Relaxed structures: In2GaAlN4

In In2GaAlN4, every N atom was replaced by P, As or Sb. Each began in the structure of In2GaAlN4, and the atoms and the lattice relaxed within its symmetry.

In2GaAlAs4 (I-4), relaxed in PBEsol (Quantum ESPRESSO):
{"group": "I-4", "cell": {"a": 5.88, "c": 11.698}, "sites": [["Al", "2c", 0, 0.5, 0.25], ["As", "8g", 0.225, 0.2497, 0.1251], ["Ga", "2a", 0, 0, 0], ["In", "2b", 0, 0, 0.5], ["In", "2d", 0, 0.5, 0.75]]}
